Relaxed structures: KO3Br

Films of KO3Br with (11-20) faces were cut to different thicknesses. Each has the bulk's composition, and bare surfaces. The in-plane lattice was held at the bulk's, and all atoms relaxed.

The (11-20) surface of KO3Br (R3m), 6.0 Å film, relaxed in PBE (VASP):
10
Lattice="6.8207 0 0 -0.7283 4.4996 0 0 0 18.703" pbc="T T F"
O 1.288 2.058 6.834
Br -0.196 2.266 7.598
O 5.95 0.728 7.787
K 3.126 0.228 8.091
O 0.229 2.753 9.162
O 3.639 2.753 9.541
K 6.537 0.228 10.612
O 2.539 0.728 10.916
Br 3.214 2.266 11.105
O 4.699 2.058 11.869
